Relaxed structures: MgAl2SiO6

One point defect at a time was put into MgAl2SiO6: Mg-on-Al antisite; Mg-on-Si antisite; Mg vacancy. The perfect cell has 40 atoms. Its lattice was held, and the atoms relaxed.

A neutral Mg-on-Al antisite in MgAl2SiO6 (P-3m1), 40-atom cell, spin-polarized, relaxed in PBE+D3(BJ) (VASP):
{"group": "P3m1", "cell": {"a": 5.812, "c": 13.899}, "sites": [["Al", "1b", "1/3", "2/3", 0.2069], ["Al", "3d", 0.0049, 0.5025, 0.7913], ["Al", "3d", 0.3339, 0.167, 0.2076], ["Mg", "1a", 0, 0, 0.7873], ["Mg", "1c", "2/3", "1/3", 0.9995], ["Mg", "3d", 0.1671, 0.3341, 0.0017], ["O", "1a", 0, 0, 0.561], ["O", "1a", 0, 0, 0.9238], ["O", "1b", "1/3", "2/3", 0.0843], ["O", "1b", "1/3", "2/3", 0.4383], ["O", "1c", "2/3", "1/3", 0.2523], ["O", "1c", "2/3", "1/3", 0.7523], ["O", "3d", 0.1668, 0.3336, 0.2513], ["O", "3d", 0.1761, 0.3521, 0.7455], ["O", "3d", 0.3325, 0.1663, 0.4377], ["O", "3d", 0.3359, 0.168, 0.085], ["O", "3d", 0.5, 0, 0.9174], ["O", "3d", 0.5006, 0.0012, 0.5603], ["Si", "1c", "2/3", "1/3", 0.4996], ["Si", "3d", 0.1667, 0.3333, 0.5005]]}

A neutral Mg-on-Si antisite in MgAl2SiO6 (P-3m1), 40-atom cell, spin-polarized, relaxed in PBE+D3(BJ) (VASP):
{"group": "P-3m1", "cell": {"a": 5.812, "c": 13.899}, "sites": [["Al", "2d", "1/3", "2/3", 0.7916], ["Al", "6i", 0.1667, 0.3334, 0.2069], ["Mg", "1a", 0, 0, 0], ["Mg", "1b", 0, 0, 0.5], ["Mg", "3e", 0, 0.5, 0], ["O", "2c", 0, 0, 0.2491], ["O", "2d", "1/3", "2/3", 0.5729], ["O", "2d", "1/3", "2/3", 0.9161], ["O", "6i", 0.0009, 0.5005, 0.2482], ["O", "6i", 0.1666, 0.3331, 0.083], ["O", "6i", 0.1838, 0.3676, 0.4387], ["Si", "3f", 0, 0.5, 0.5]]}

A neutral Mg vacancy in MgAl2SiO6 (P-3m1), 40-atom cell, spin-polarized, relaxed in PBE+D3(BJ) (VASP):
{"group": "P-3m1", "cell": {"a": 5.812, "c": 13.899}, "sites": [["Al", "2d", "1/3", "2/3", 0.7934], ["Al", "6i", 0.1676, 0.3353, 0.2098], ["Mg", "3e", 0, 0.5, 0], ["O", "2c", 0, 0, 0.2524], ["O", "2d", "1/3", "2/3", 0.5608], ["O", "2d", "1/3", "2/3", 0.9157], ["O", "6i", 0.0026, 0.5013, 0.7447], ["O", "6i", 0.1664, 0.3329, 0.4386], ["O", "6i", 0.1762, 0.3524, 0.0874], ["Si", "1b", 0, 0, 0.5], ["Si", "3f", 0, 0.5, 0.5]]}
